Ag4CuPdIn2 (Pmm2)

This crystal was modelled from Ag4CuNiSn2 (Pmm2; itself made from Ag3Sn by substitution) by replacing Sn by In, then replacing Ni by Pd.

Structure relaxed by PBE in a DFT program. Relaxed separately: the machine-learned potential SevenNet-0 and r2SCAN.

Computing times, on virtual CPUs of a shared Intel Xeon (Granite Rapids) server
Method | k-points | One run
PBE | 9×7×8 | 2.7 min on 2 CPUs
r2SCAN | 9×7×8 | 84 s on 4 CPUs
SevenNet-0 | n/a | under 1 s on 1 CPU
One run is the wall time to compute the 8-atom cell from scratch, at fixed geometry with those k-points, plus any analysis of its bands, orbitals and charges, which differs between methods.

The density of states is a broadened average over interpolated bands, and can be 20% or more from the value at the Fermi level itself.

The crystal is orthorhombic, Pmm2 (No. 25), with a = 4.745 Å, b = 5.727 Å, c = 5.223 Å. Its sites are Pd 1c (1/2, 0, 0.655); Cu 1b (0, 1/2, 0.331); Ag 2g (0, 0.253, 0.849), 2h (1/2, 0.252, 0.156); In 1a (0, 0, 0.357), 1d (1/2, 1/2, 0.646).

Property | Method and value
Formation energy (eV/atom) | PBE gives −0.094, SevenNet-0 gives −0.113, r2SCAN gives −0.108
Volume per atom (Å³) | PBE gives 17.74, SevenNet-0 gives 17.72, r2SCAN gives 17.15
Bulk modulus (GPa) | PBE gives 94, SevenNet-0 gives 96
Density of states at E_F (states/eV per atom) | PBE gives 0.33, r2SCAN gives 0.30
Shear modulus (GPa) | PBE gives 22, SevenNet-0 gives 16
Debye temperature from elasticity (K) | PBE gives 195, SevenNet-0 gives 167
Highest phonon at Γ (cm⁻¹) | PBE gives 166, SevenNet-0 gives 156

It has no band gap in PBE.

At 0 K, PBE finds no imaginary vibration at the zone centre.